Relaxed structures: Ge2Si

Films of Ge2Si were cut with (001) or (100) faces. Hydrogen caps every broken bond. Indices refer to the conventional cell of the ordered crystal (C2). On the tetragonal axes of the simpler crystal in which Si and Ge aren't told apart, (001) is of the type {001} and (100) is of the type {110}. The in-plane lattice was held at the bulk's, and all atoms relaxed.

Ge2Si (C2), relaxed in HSE06:
{"group": "C2", "cell": {"a": 8.282, "b": 8.219, "c": 6.976, "beta": 90.12}, "sites": [["Ge", "4c", 0.0824, 0.005, 0.7495], ["Ge", "4c", 0.0995, 0.7672, 0.2561], ["Ge", "4c", 0.2255, 0.3963, 0.4928], ["Ge", "4c", 0.2278, 0.5996, 0.9988], ["Si", "2a", 0, 0.4138, 0], ["Si", "2b", 0, 0.5822, 0.5], ["Si", "4c", 0.1012, 0.2339, 0.2384]]}

Ge2Si (C2), relaxed in PBEsol:
{"group": "C2", "cell": {"a": 8.267, "b": 8.197, "c": 6.893, "beta": 90.11}, "sites": [["Ge", "4c", 0.0855, 0.0057, 0.7487], ["Ge", "4c", 0.0969, 0.7669, 0.248], ["Ge", "4c", 0.2252, 0.3973, 0.5011], ["Ge", "4c", 0.228, 0.5976, 0.9907], ["Si", "2a", 0, 0.4117, 0], ["Si", "2b", 0, 0.5844, 0.5], ["Si", "4c", 0.0994, 0.2345, 0.2457]]}

The (001) surface of Ge2Si (C2), 12.1 Å film, hydrogen-capped, relaxed in HSE06:
29
Lattice="5.8341 0.0025 0 -0.0478 5.834 0 0 0 25.5435" pbc="T T F"
H 0.961 5.017 6.105
H 3.459 0.439 6.463
H 0.616 2.738 6.511
H 3.61 3.822 6.492
Ge 3.84 5.084 7.352
Ge 0.425 5.418 7.496
Si 0.727 1.919 7.745
Ge 2.161 4.843 9.17
Ge 4.781 2.177 9.323
Si 2.384 2.446 9.305
Si 1.941 0.75 10.897
Ge 5.369 0.511 11.042
Ge 4.997 3.899 11.091
Ge 3.59 0.985 12.701
Si 3.334 3.39 12.772
Ge 0.926 3.625 12.842
Ge 3.828 5.058 14.452
Ge 0.437 5.4 14.502
Si 0.706 1.974 14.646
Si 2.398 2.432 16.238
Ge 2.108 4.827 16.22
Ge 4.797 2.23 16.373
Si 1.885 0.771 17.799
Ge 5.387 0.499 18.048
Ge 5.023 3.911 18.192
H 2.705 0.666 19.032
H 0.382 3.489 19.081
H 3.764 3.67 19.051
H 4.981 1.031 19.438

The (001) surface of Ge2Si (C2), 12.1 Å film, hydrogen-capped, relaxed in PBEsol:
29
Lattice="5.8209 0.0001 0 -0.0502 5.8207 0 0 0 25.5435" pbc="T T F"
H 0.967 4.963 6.17
H 3.433 0.452 6.54
H 0.634 2.738 6.521
H 3.577 3.804 6.567
Ge 3.818 5.073 7.432
Ge 0.42 5.385 7.563
Si 0.741 1.907 7.766
Ge 2.148 4.833 9.25
Ge 4.764 2.168 9.318
Si 2.368 2.438 9.353
Si 1.936 0.759 10.961
Ge 5.349 0.536 11.068
Ge 4.975 3.91 11.062
Ge 3.589 0.992 12.752
Si 3.344 3.4 12.772
Ge 0.934 3.625 12.791
Ge 3.839 5.036 14.481
Ge 0.463 5.381 14.475
Si 0.715 1.969 14.582
Si 2.39 2.416 16.191
Ge 2.099 4.809 16.226
Ge 4.787 2.216 16.294
Si 1.873 0.784 17.777
Ge 5.354 0.493 17.981
Ge 5.012 3.889 18.111
H 2.706 0.685 19.022
H 0.395 3.464 19.003
H 3.746 3.636 18.977
H 4.927 1.036 19.373

The (001) surface of Ge2Si (C2), 12.1 Å film, hydrogen-capped, relaxed in r2SCAN:
29
Lattice="5.8474 0.0044 0 -0.0461 5.8472 0 0 0 25.5435" pbc="T T F"
H 0.952 5.047 6.088
H 3.48 0.442 6.455
H 0.596 2.737 6.504
H 3.632 3.847 6.468
Ge 3.86 5.098 7.337
Ge 0.428 5.438 7.48
Si 0.718 1.923 7.739
Ge 2.17 4.848 9.14
Ge 4.794 2.187 9.329
Si 2.393 2.45 9.283
Si 1.943 0.745 10.87
Ge 5.383 0.506 11.032
Ge 5.016 3.906 11.105
Ge 3.592 0.986 12.678
Si 3.339 3.395 12.772
Ge 0.928 3.627 12.866
Ge 3.835 5.076 14.438
Ge 0.432 5.414 14.511
Si 0.701 1.977 14.674
Ge 2.119 4.84 16.215
Si 2.402 2.441 16.261
Ge 4.801 2.239 16.403
Si 1.889 0.762 17.804
Ge 5.407 0.502 18.063
Ge 5.037 3.931 18.207
H 2.704 0.647 19.04
H 0.384 3.511 19.088
H 3.788 3.692 19.075
H 5.011 1.023 19.455

The (100) surface of Ge2Si (C2), 8.3 Å film, hydrogen-capped, relaxed in HSE06:
40
Lattice="6.975 0 0 0 8.2187 0 0 0 22.8417" pbc="T T F"
H 0.478 0.199 6.248
H 2.985 7.965 6.255
H 5.654 1.578 7.235
H 2.528 2.715 7.245
H 4.783 6.591 7.248
H 0.986 5.523 7.338
Ge 6.936 0.811 7.561
Ge 3.501 7.366 7.57
H 6.438 4.135 7.812
H 3.978 4.155 7.874
Ge 1.762 2.184 8.484
Si 1.725 6.057 8.527
Ge 5.23 4.165 8.754
Si 3.481 0.714 9.347
Si 0.037 7.495 9.367
Ge 1.756 4.136 9.994
Ge 5.117 2.218 10.218
Si 5.401 6.032 10.234
Ge 6.934 0.826 11.218
Ge 3.599 7.384 11.193
Ge 3.399 3.275 11.649
Ge 0.064 4.935 11.624
Si 1.597 1.923 12.607
Ge 1.881 6.328 12.624
Ge 5.243 0.027 12.848
Si 6.962 3.386 13.474
Si 3.517 4.823 13.495
Ge 1.768 0.056 14.087
Si 5.273 1.948 14.315
Ge 5.236 6.293 14.358
H 0.561 0.025 15.03
H 3.021 0.046 14.968
Ge 3.497 3.256 15.271
Ge 0.062 4.921 15.281
H 6.013 1.414 15.503
H 2.215 2.481 15.593
H 1.344 5.688 15.607
H 4.47 6.824 15.597
H 4.013 3.856 16.586
H 6.52 4.308 16.594

The (100) surface of Ge2Si (C2), 8.3 Å film, hydrogen-capped, relaxed in PBEsol:
40
Lattice="6.8931 0 0 0 8.1966 0 0 0 22.8417" pbc="T T F"
H 0.475 0.199 6.257
H 2.959 7.941 6.256
H 5.532 1.573 7.253
H 2.499 2.737 7.256
H 0.979 5.479 7.346
H 4.785 6.573 7.27
Ge 6.831 0.803 7.573
Ge 3.487 7.352 7.584
H 6.389 4.159 7.792
H 3.892 4.115 7.864
Ge 1.723 2.188 8.495
Si 1.728 6.031 8.54
Ge 5.167 4.157 8.739
Si 3.443 0.728 9.35
Si 0.034 7.458 9.371
Ge 1.736 4.124 10.014
Ge 5.109 2.212 10.205
Si 5.288 6.017 10.227
Ge 0.009 0.807 11.22
Ge 3.505 7.375 11.194
Ge 3.411 3.277 11.648
Ge 0.014 4.906 11.621
Si 1.628 1.919 12.615
Ge 1.807 6.311 12.636
Ge 5.18 0.026 12.828
Si 6.882 3.36 13.47
Si 3.473 4.826 13.491
Ge 1.749 0.058 14.103
Si 5.188 1.932 14.302
Ge 5.193 6.287 14.347
H 3.024 0.016 14.978
H 0.528 0.06 15.049
Ge 3.429 3.254 15.258
Ge 0.085 4.901 15.269
H 5.937 1.381 15.496
H 2.131 2.475 15.572
H 1.384 5.671 15.589
H 4.417 6.835 15.586
H 3.957 3.843 16.586
H 6.441 4.297 16.585
